Relaxed structures: Zn2SSe

The amount of P in Zn2SSe was varied, by putting it in place of one Se atom (site 3 of 3) in cells of 36 and 24 atoms. In each cell the atoms and the lattice relaxed.

P substituting for Se (site 3 of 3) in Zn2SSe (P3m1), 11.1% P, relaxed in r2SCAN (VASP):
{"group": "P31m", "cell": {"a": 6.728, "c": 19.225}, "sites": [["P", "1a", 0, 0, 0.3788], ["S", "1a", 0, 0, 0.8771], ["S", "2b", "1/3", "2/3", 0.8772], ["S", "3c", 0, 0.3332, 0.0375], ["S", "3c", 0, 0.6674, 0.5437], ["Se", "2b", "1/3", "2/3", 0.3771], ["Se", "3c", 0, 0.3337, 0.7115], ["Se", "3c", 0, 0.6652, 0.2054], ["Zn", "1a", 0, 0, 0.4992], ["Zn", "1a", 0, 0, 0.9986], ["Zn", "2b", "1/3", "2/3", 0.5062], ["Zn", "2b", "1/3", "2/3", 0.9988], ["Zn", "3c", 0, 0.3309, 0.1583], ["Zn", "3c", 0, 0.3334, 0.8388], ["Zn", "3c", 0, 0.6673, 0.6645], ["Zn", "3c", 0, 0.6841, 0.3327]]}

P substituting for Se (site 3 of 3) in Zn2SSe (P3m1), 11.1% P, relaxed in PBEsol (VASP):
{"group": "P31m", "cell": {"a": 6.691, "c": 19.146}, "sites": [["P", "1a", 0, 0, 0.3797], ["S", "1a", 0, 0, 0.8769], ["S", "2b", "1/3", "2/3", 0.877], ["S", "3c", 0, 0.3333, 0.0372], ["S", "3c", 0, 0.6675, 0.5437], ["Se", "2b", "1/3", "2/3", 0.3774], ["Se", "3c", 0, 0.3334, 0.7115], ["Se", "3c", 0, 0.6654, 0.2057], ["Zn", "1a", 0, 0, 0.5001], ["Zn", "1a", 0, 0, 0.9984], ["Zn", "2b", "1/3", "2/3", 0.5065], ["Zn", "2b", "1/3", "2/3", 0.9985], ["Zn", "3c", 0, 0.3314, 0.1579], ["Zn", "3c", 0, 0.3334, 0.8387], ["Zn", "3c", 0, 0.6668, 0.6642], ["Zn", "3c", 0, 0.6845, 0.333]]}

P substituting for Se (site 3 of 3) in Zn2SSe (P3m1), 16.7% P, spin-polarized, relaxed in r2SCAN (VASP):
24
Lattice="1.939 -3.3584 0 1.939 3.3584 0 0 0 38.4982" pbc="T T T"
Zn 0 0 0.04
S 0 0 2.377
Zn 1.939 1.119 3.125
Se 1.939 1.119 5.568
Zn 1.939 -1.119 6.498
S 1.939 -1.119 8.797
Zn 0 0 9.62
P 0 0 11.955
Zn 1.939 -1.119 12.816
Se 1.939 -1.119 15.277
Zn 1.939 1.119 16.185
S 1.939 1.119 18.517
Zn 0 0 19.259
S 0 0 21.604
Zn 1.939 1.119 22.337
Se 1.939 1.119 24.791
Zn 1.939 -1.119 25.689
S 1.939 -1.119 28.018
Zn 0 0 28.756
Se 0 0 31.214
Zn 1.939 -1.119 32.114
Se 1.939 -1.119 34.553
Zn 1.939 1.119 35.46
S 1.939 1.119 37.783

P substituting for Se (site 3 of 3) in Zn2SSe (P3m1), 16.7% P, spin-polarized, relaxed in PBEsol (VASP):
24
Lattice="1.9282 -3.3397 0 1.9282 3.3397 0 0 0 38.3061" pbc="T T T"
Zn 0 0 0.044
S 0 0 2.369
Zn 1.928 1.113 3.109
Se 1.928 1.113 5.541
Zn 1.928 -1.113 6.481
S 1.928 -1.113 8.761
Zn 0 0 9.582
P 0 0 11.904
Zn 1.928 -1.113 12.717
Se 1.928 -1.113 15.184
Zn 1.928 1.113 16.105
S 1.928 1.113 18.425
Zn 0 0 19.159
S 0 0 21.495
Zn 1.928 1.113 22.218
Se 1.928 1.113 24.662
Zn 1.928 -1.113 25.561
S 1.928 -1.113 27.878
Zn 0 0 28.607
Se 0 0 31.057
Zn 1.928 -1.113 31.958
Se 1.928 -1.113 34.384
Zn 1.928 1.113 35.293
S 1.928 1.113 37.602
